Relaxed structures: Sr2ScGaO5

In Sr2ScGaO5, one Ga atom in 4 was replaced by Al, Zn or Pb. All runs used one cell of 36 atoms, in which the atoms and the lattice relaxed.

Sr2ScGaO5 (Cm), relaxed in r2SCAN (VASP):
{"group": "Cm", "cell": {"a": 8.242, "b": 15.145, "c": 5.712, "beta": 133.87}, "sites": [["Ga", "2a", 0.1778, 0, 0.4014], ["Ga", "2a", 0.322, 0.5, 0.5454], ["O", "2a", 0.091, 0, 0.9934], ["O", "2a", 0.4088, 0.5, 0.3112], ["O", "4b", 0.0037, 0.2379, 0.0048], ["O", "4b", 0.1834, 0.394, 0.459], ["O", "4b", 0.3166, 0.106, 0.5923], ["O", "4b", 0.4965, 0.2621, 0.4976], ["Sc", "4b", 0.25, 0.25, 0.5034], ["Sr", "4b", 0.2295, 0.3616, 0.9764], ["Sr", "4b", 0.2705, 0.1384, 0.0174]]}

Sr2ScGaO5 (started in Cm), relaxed in PBEsol (VASP) (doubtful: it relaxed to a cell whose proportions differ from the given one's by over 8%):
{"group": "Ima2", "cell": {"a": 15.063, "b": 5.912, "c": 5.681}, "sites": [["Ga", "4b", 0.25, 0.072, 0.0262], ["O", "4b", 0.25, 0.1549, 0.3507], ["O", "8c", 0.0121, 0.2458, 0.2495], ["O", "8c", 0.1436, 0.5672, 0.4719], ["Sc", "4a", 0, 0, 0.9967], ["Sr", "8c", 0.1112, 0.521, 0.0035]]}

Al substituting for Ga in Sr2ScGaO5 (Cm), 1 in 4, relaxed in r2SCAN (VASP):
36
Lattice="0 5.9367 -5.7032 0 -5.9385 -5.7051 -7.5306 -2.9684 2.8516" pbc="T T T"
O -2.167 -0.41 -8.703
Sr -5.845 -2.854 -8.548
Sr -1.685 -2.854 -8.548
O -0.171 1.467 -7.131
O -3.765 0.963 -6.597
O -5.36 -2.558 -5.868
O -2.17 -2.558 -5.868
O -2.165 3.359 -5.804
Sc -7.525 -2.967 -5.724
Sc -0.005 -2.967 -5.724
Sr -5.845 -0.115 -5.686
Sr -1.686 -0.115 -5.686
Ga -3.765 -3.4 -5.591
Ga -3.765 2.525 -5.524
O -7.331 -4.427 -4.283
O -0.2 -4.427 -4.283
O -7.358 1.502 -4.28
O -0.172 1.502 -4.28
O -3.765 -3.94 -3.767
O -3.765 1.921 -3.718
O -5.364 -6.346 -3
O -5.299 -0.377 -2.96
O -2.232 -0.377 -2.96
Sc -7.502 -0.001 -2.863
Sc -0.028 -0.001 -2.863
Sr -5.833 -2.838 -2.826
Sr -1.697 -2.838 -2.826
Ga -3.765 -5.514 -2.714
Al -3.765 0.44 -2.694
O -7.359 -4.47 -1.428
O -7.334 1.465 -1.429
O -0.197 1.465 -1.429
O -3.765 0.979 -0.967
O -5.365 -2.577 -0.101
Sr -5.834 -0.121 0.017
Sr -1.697 -0.121 0.017

Al substituting for Ga in Sr2ScGaO5 (Cm), 1 in 4, relaxed in PBEsol (VASP) (doubtful: it relaxed to a cell whose proportions differ from the given one's by over 8%):
36
Lattice="0 5.9078 -5.6726 0 -5.9097 -5.6746 -7.4956 -2.9539 2.8363" pbc="T T T"
O -2.151 -0.41 -8.675
Sr -5.824 -2.837 -8.501
Sr -1.672 -2.837 -8.501
O -0.173 1.456 -7.091
O -3.748 0.928 -6.54
O -5.341 -2.544 -5.847
O -2.154 -2.544 -5.847
O -2.15 3.345 -5.793
Sc -7.491 -2.953 -5.694
Sc -0.005 -2.953 -5.694
Sr -5.824 -0.118 -5.653
Sr -1.671 -0.118 -5.653
Ga -3.748 -3.381 -5.554
Ga -3.748 2.515 -5.501
O -7.3 -4.403 -4.258
O -0.196 -4.403 -4.258
O -7.321 1.497 -4.254
O -0.175 1.497 -4.254
O -3.748 -3.891 -3.719
O -3.748 1.941 -3.682
O -5.344 -6.317 -3.002
O -5.287 -0.379 -2.957
O -2.208 -0.379 -2.957
Sr -5.815 -2.821 -2.809
Sr -1.681 -2.821 -2.809
Sc -7.469 -0.001 -2.849
Sc -0.027 -0.001 -2.849
Ga -3.748 -5.489 -2.7
Al -3.748 0.437 -2.678
O -7.323 -4.452 -1.418
O -7.301 1.454 -1.42
O -0.195 1.454 -1.42
O -3.748 0.95 -0.935
O -5.346 -2.562 -0.12
Sr -5.814 -0.124 0.018
Sr -1.681 -0.124 0.018

Zn substituting for Ga in Sr2ScGaO5 (Cm), 1 in 4, spin-polarized, relaxed in r2SCAN (VASP):
36
Lattice="0 5.9431 -5.7031 0 -5.9445 -5.7045 -7.6041 -2.9716 2.8516" pbc="T T T"
O -2.199 -0.405 -8.709
Sc -0.045 -0.01 -8.576
Sr -5.856 -2.895 -8.499
Sr -1.748 -2.895 -8.499
O -0.219 1.459 -7.144
O -3.802 0.915 -6.562
O -3.802 -5 -6.486
O -2.197 3.378 -5.936
O -5.423 -2.585 -5.791
O -2.182 -2.585 -5.791
Sc -0.042 2.977 -5.728
Sr -5.878 -0.131 -5.648
Sr -1.726 -0.131 -5.648
Ga -3.802 2.553 -5.593
Ga -3.802 -3.417 -5.507
O -7.438 -4.445 -4.288
O -0.166 -4.445 -4.288
O -7.389 1.509 -4.292
O -0.216 1.509 -4.292
O -3.802 2.07 -3.78
O -3.802 -3.876 -3.65
O -5.405 -6.348 -3.006
O -5.53 -0.363 -2.981
O -2.074 -0.363 -2.981
Sc -7.559 -5.953 -2.873
Sr -5.91 -2.827 -2.861
Sr -1.694 -2.827 -2.861
Ga -3.802 -5.509 -2.695
Zn -3.802 0.38 -2.723
O -7.385 -4.484 -1.441
O -7.448 1.466 -1.437
O -0.156 1.466 -1.437
O -5.407 -2.565 -0.233
Sc -7.562 -2.967 -0.025
Sr -5.887 -0.114 -0.035
Sr -1.717 -0.114 -0.035

Zn substituting for Ga in Sr2ScGaO5 (Cm), 1 in 4, spin-polarized, relaxed in PBEsol (VASP) (doubtful: it relaxed to a cell whose proportions differ from the given one's by over 8%):
36
Lattice="0 5.914 -5.666 0 -5.9164 -5.6685 -7.565 -2.957 2.833" pbc="T T T"
O -2.183 -0.412 -8.665
Sc -0.049 -0.011 -8.52
Sr -5.828 -2.88 -8.443
Sr -1.737 -2.88 -8.443
O -0.225 1.447 -7.097
O -3.783 0.893 -6.501
O -3.783 -4.996 -6.427
O -2.179 3.371 -5.916
O -5.402 -2.57 -5.763
O -2.163 -2.57 -5.763
Sc -0.038 2.96 -5.692
Sr -5.848 -0.135 -5.605
Sr -1.717 -0.135 -5.605
Ga -3.783 2.549 -5.557
Ga -3.783 -3.401 -5.473
O -7.399 -4.423 -4.259
O -0.166 -4.423 -4.259
O -7.345 1.503 -4.263
O -0.22 1.503 -4.263
O -3.783 2.094 -3.741
O -3.783 -3.843 -3.611
O -5.382 -6.326 -2.999
O -5.512 -0.368 -2.973
O -2.053 -0.368 -2.973
Sc -7.516 -5.925 -2.854
Sr -5.88 -2.806 -2.842
Sr -1.685 -2.806 -2.842
Ga -3.783 -5.487 -2.677
Zn -3.783 0.381 -2.709
O -7.34 -4.467 -1.431
O -7.411 1.455 -1.424
O -0.154 1.455 -1.424
O -5.386 -2.543 -0.25
Sc -7.527 -2.954 -0.026
Sr -5.857 -0.117 -0.036
Sr -1.708 -0.117 -0.036

Pb substituting for Ga in Sr2ScGaO5 (Cm), 1 in 4, spin-polarized, relaxed in r2SCAN (VASP):
36
Lattice="0 5.9608 -5.7778 0 -5.9582 -5.7751 -7.7028 -2.9804 2.8889" pbc="T T T"
O -2.22 -0.327 -8.815
Sr -6.006 -2.79 -8.681
Sr -1.697 -2.79 -8.681
O -0.219 1.441 -7.254
O -3.851 0.927 -6.619
O -3.851 -5.165 -6.141
O -2.213 3.39 -6.054
O -5.473 -2.644 -5.893
O -2.23 -2.644 -5.893
Sc -7.66 -2.982 -5.796
Sc -0.043 -2.982 -5.796
Sr -5.983 -0.135 -5.81
Sr -1.72 -0.135 -5.81
Sc -0.038 2.962 -5.833
Ga -3.851 2.615 -5.721
Ga -3.851 -3.417 -5.456
O -7.585 -4.467 -4.352
O -0.118 -4.467 -4.352
O -7.487 1.52 -4.36
O -0.216 1.52 -4.36
O -3.851 2.327 -3.848
O -3.851 -3.787 -3.584
O -5.657 -0.499 -3.227
O -2.046 -0.499 -3.227
O -5.483 -6.287 -3.037
Sr -6.043 -2.907 -2.871
Sr -1.66 -2.907 -2.871
Ga -3.851 -5.484 -2.716
Pb -3.851 0.443 -2.634
O -7.484 -4.52 -1.476
O -7.538 1.455 -1.464
O -0.164 1.455 -1.464
O -5.489 -2.571 -0.277
Sc -7.665 -2.998 -0.056
Sr -6.059 -0.147 0.086
Sr -1.643 -0.147 0.086

Pb substituting for Ga in Sr2ScGaO5 (Cm), 1 in 4, spin-polarized, relaxed in PBEsol (VASP) (doubtful: it relaxed to a cell whose proportions differ from the given one's by over 8%):
36
Lattice="0 5.9315 -5.7446 0 -5.9286 -5.7416 -7.6606 -2.9658 2.8723" pbc="T T T"
O -2.2 -0.333 -8.773
Sr -5.979 -2.774 -8.623
Sr -1.682 -2.774 -8.623
O -0.223 1.431 -7.206
O -3.83 0.908 -6.569
O -3.83 -5.145 -6.121
O -2.196 3.381 -6.03
O -5.45 -2.623 -5.872
O -2.21 -2.623 -5.872
Sc -7.615 -2.967 -5.759
Sc -0.046 -2.967 -5.759
Sr -5.956 -0.133 -5.774
Sr -1.705 -0.133 -5.774
Sc -0.038 2.948 -5.795
Ga -3.83 2.607 -5.689
Ga -3.83 -3.395 -5.435
O -7.54 -4.442 -4.321
O -0.121 -4.442 -4.321
O -7.443 1.516 -4.327
O -0.218 1.516 -4.327
O -3.83 2.338 -3.811
O -3.83 -3.76 -3.56
O -5.638 -0.507 -3.22
O -2.023 -0.507 -3.22
O -5.46 -6.264 -3.029
Sr -6.012 -2.895 -2.85
Sr -1.648 -2.895 -2.85
Ga -3.83 -5.464 -2.705
Pb -3.83 0.437 -2.633
O -7.438 -4.501 -1.461
O -7.498 1.445 -1.45
O -0.163 1.445 -1.45
O -5.465 -2.551 -0.285
Sc -7.622 -2.984 -0.05
Sr -6.028 -0.147 0.089
Sr -1.633 -0.147 0.089
